Relaxed structures: Co

Films of Co with (0001) faces were cut to different thicknesses. Each has the bulk's composition, and bare surfaces. The in-plane lattice was held at the bulk's, and all atoms relaxed.

The (0001) surface of Co (P63/mmc), 4.0 Å film, spin-polarized, relaxed in PBEsol (VASP):
2
Lattice="2.4514 0 0 -1.2257 2.123 0 0 0 14.9876" pbc="T T F"
Co 0 0 6.551
Co 1.226 0.708 8.436
